W2Ru6AlGa3 (I4mm)

This crystal was derived from WRu3Al2 (P4/mmm) by replacing 75% of the Al by Ga in an ordered pattern.

The geometry is from PBEsol (our DFT code, 420 eV cutoff) under symmetry constraints. Single-point runs followed with SCAN+rVV10 (VASP). Values from the machine-learned potential PET-MAD-S 1.6 and r2SCAN (our DFT code) follow a separate relaxation.

Computing times, on virtual CPUs of a shared AMD EPYC server
Method | k-points | One run
PBEsol (our DFT code) | 7×7×7 | 83 s on 1 CPU
SCAN+rVV10 (VASP) | 7×7×7 | not given
r2SCAN (our DFT code) | 7×7×7 | 74 s on 1 CPU
PET-MAD-S 1.6 | n/a | under 1 s on 1 CPU
One run is the wall time to compute the 12-atom cell from scratch, at fixed geometry with those k-points, plus any analysis of its bands, orbitals and charges, which differs between methods.

PBEsol: This metal's shear constants change too much with the k-mesh or smearing to give. SCAN+rVV10 is the meta-GGA SCAN with nonlocal correlation for dispersion forces. The density of states is a broadened average over interpolated bands, and can be 20% or more from the value at the Fermi level itself.

The crystal is tetragonal, I4mm (No. 107), with a = 4.248 Å, c = 18.281 Å. Its sites are Ga 2a (0, 0, 0.1710), 2a (0, 0, 0.3289), 2a (0, 0, 0.8285); Al 2a (0, 0, 0.6715); Ru 4b (0, 1/2, 0.2500), 4b (0, 1/2, 0.0859), 4b (0, 1/2, 0.4139); W 2a (0, 0, 0.0003), 2a (0, 0, 0.5001).

Property | PBEsol | PET-MAD-S 1.6 | SCAN+rVV10 | r2SCAN
Formation energy (eV/atom) | −0.304 | −0.325 | n/a | −0.337
Volume per atom (Å³) | 13.75 | 13.90 | n/a | 13.90
Bulk modulus (GPa) | 249 | 210 | n/a | 245
Density of states within 0.4 eV of E_F (states/eV per atom) | 0.57 | n/a | 0.52 | 0.52

It has no band gap in PBEsol, and the states at the Fermi level are mainly Ru d and W d.

At 0 K, PBEsol finds no imaginary vibration at the zone centre, though PET-MAD-S 1.6 finds it unstable, with imaginary vibration in a supercell of 48 atoms (down to 51i cm⁻¹).